Relaxed structures: La2RhSi3

One point defect at a time was put into La2RhSi3: La-on-Rh antisite; Si interstitial. The perfect cell has 24 atoms. Its lattice was held, and the atoms relaxed.

A neutral La-on-Rh antisite in La2RhSi3 (P6/mmm), 24-atom cell, relaxed in r2SCAN:
{"group": "P3m1", "cell": {"a": 8.292, "c": 8.743}, "sites": [["La", "1b", "1/3", "2/3", 0.2428], ["La", "1b", "1/3", "2/3", 0.744], ["La", "1c", "2/3", "1/3", 0.1225], ["La", "3d", 0.2913, 0.1457, 0.2572], ["La", "3d", 0.3331, 0.1666, 0.7459], ["Rh", "1a", 0, 0, 0.5031], ["Rh", "1a", 0, 0, 0.9803], ["Rh", "1c", "2/3", "1/3", 0.4892], ["Si", "3d", 0.0167, 0.5084, 0.9794], ["Si", "3d", 0.1651, 0.3302, 0.9955], ["Si", "3d", 0.1695, 0.339, 0.5], ["Si", "3d", 0.5028, 0.0057, 0.4918]]}

A neutral La-on-Rh antisite in La2RhSi3 (P6/mmm), 24-atom cell, relaxed in PBEsol:
{"group": "P3m1", "cell": {"a": 8.245, "c": 8.539}, "sites": [["La", "1b", "1/3", "2/3", 0.2425], ["La", "1b", "1/3", "2/3", 0.7442], ["La", "1c", "2/3", "1/3", 0.1284], ["La", "3d", 0.2905, 0.1452, 0.2553], ["La", "3d", 0.3348, 0.1674, 0.7467], ["Rh", "1a", 0, 0, 0.5048], ["Rh", "1a", 0, 0, 0.9768], ["Rh", "1c", "2/3", "1/3", 0.492], ["Si", "3d", 0.0143, 0.5071, 0.979], ["Si", "3d", 0.1654, 0.3308, 0.9951], ["Si", "3d", 0.1693, 0.3387, 0.5013], ["Si", "3d", 0.5027, 0.0055, 0.4902]]}

A neutral Si interstitial in La2RhSi3 (P6/mmm), 24-atom cell, relaxed in r2SCAN:
25
Lattice="8.2923 0 0 -4.1462 7.1814 0 0 0 8.7431" pbc="T T T"
Si -0.006 2.468 0.046
Si 2.006 5.952 0.046
Si 1.966 1.203 0.101
Si 4.088 4.877 0.101
Si 6.306 1.147 0.153
Si 4.041 2.454 0.15
Rh -0.067 4.826 0.177
Si -2.129 6.017 0.245
La 4.12 0.054 2.299
La 8.205 0.05 2.271
La 2.021 3.621 2.264
La 6.16 3.586 2.299
Si -2.169 6.04 4.293
Si 2.036 1.229 4.41
Si -0.035 2.417 4.405
Rh 4.076 2.435 4.374
Rh -0.053 4.818 4.365
Si 4.099 4.804 4.41
Si 2.036 6.004 4.405
Si 6.131 1.248 4.602
La 8.208 0.049 6.63
La 2.177 3.53 6.587
La -1.879 3.95 6.57
La -0.214 6.833 6.57
Rh 5.213 1.778 6.915

A neutral Si interstitial in La2RhSi3 (P6/mmm), 24-atom cell, relaxed in PBEsol:
25
Lattice="8.2454 0 0 -4.1227 7.1407 0 0 0 8.5394" pbc="T T T"
Si -0.009 2.451 0.033
Si 1.995 5.923 0.033
Si 1.964 1.197 0.098
Si 4.068 4.842 0.098
Si 6.256 1.149 0.17
Si 4.024 2.437 0.182
Rh -0.064 4.797 0.197
Si -2.119 5.984 0.259
La 4.101 0.052 2.242
La 8.153 0.054 2.218
La 2.002 3.605 2.207
La 6.128 3.563 2.242
Rh 4.057 2.418 4.246
Si -2.155 6.005 4.167
Si 2.027 1.221 4.307
Si -0.031 2.402 4.311
Rh -0.05 4.789 4.252
Si 4.078 4.775 4.307
Si 2.027 5.966 4.311
Si 6.104 1.236 4.474
La 2.159 3.514 6.441
La -1.864 3.94 6.423
La -0.222 6.785 6.423
La 8.166 0.046 6.479
Rh 5.168 1.777 6.736
